Relaxed structures: VFeP2S6

Biaxial strain was applied to VFeP2S6 in the (001) plane. Positive strain is tensile. Indices refer to the conventional cell of the ordered crystal (C2). The atoms and the rest of the lattice relaxed, so that the only stress is the imposed one.

VFeP2S6 (C2), -1% biaxial strain in the (001) plane, spin-polarized, relaxed in rVV10:
{"group": "C2", "cell": {"a": 5.789, "b": 10.364, "c": 6.674, "beta": 106.38}, "sites": [["Fe", "2a", 0, 0.6882, 0], ["P", "4c", 0.0537, 0.9987, 0.1728], ["S", "4c", 0.2327, 0.4964, 0.2435], ["S", "4c", 0.2461, 0.331, 0.7473], ["S", "4c", 0.2483, 0.1681, 0.2524], ["V", "2a", 0, 0.3233, 0]]}

VFeP2S6 (C2), +1% biaxial strain in the (001) plane, spin-polarized, relaxed in rVV10:
{"group": "C2", "cell": {"a": 5.906, "b": 10.573, "c": 6.618, "beta": 106.84}, "sites": [["Fe", "2a", 0, 0.6877, 0], ["P", "4c", 0.054, 0.9988, 0.174], ["S", "4c", 0.2364, 0.4963, 0.2425], ["S", "4c", 0.2456, 0.1665, 0.2508], ["S", "4c", 0.2484, 0.3326, 0.7489], ["V", "2a", 0, 0.324, 0]]}

VFeP2S6 (C2), +2% biaxial strain in the (001) plane, spin-polarized, relaxed in rVV10:
{"group": "C2", "cell": {"a": 5.964, "b": 10.678, "c": 6.591, "beta": 107.07}, "sites": [["Fe", "2a", 0, 0.6877, 0], ["P", "4c", 0.0542, 0.9988, 0.1747], ["S", "4c", 0.2382, 0.4962, 0.2422], ["S", "4c", 0.2442, 0.1657, 0.2501], ["S", "4c", 0.2495, 0.3334, 0.7495], ["V", "2a", 0, 0.3242, 0]]}

VFeP2S6 (C2), +2% biaxial strain in the (001) plane, other dimensions held, spin-polarized, relaxed in rVV10:
{"group": "C2", "cell": {"a": 5.964, "b": 10.678, "c": 6.656, "beta": 106.94}, "sites": [["Fe", "2a", 0, 0.6877, 0], ["P", "4c", 0.0537, 0.9988, 0.173], ["S", "4c", 0.2381, 0.4961, 0.2406], ["S", "4c", 0.2437, 0.1656, 0.248], ["S", "4c", 0.25, 0.3335, 0.7516], ["V", "2a", 0, 0.3243, 0]]}
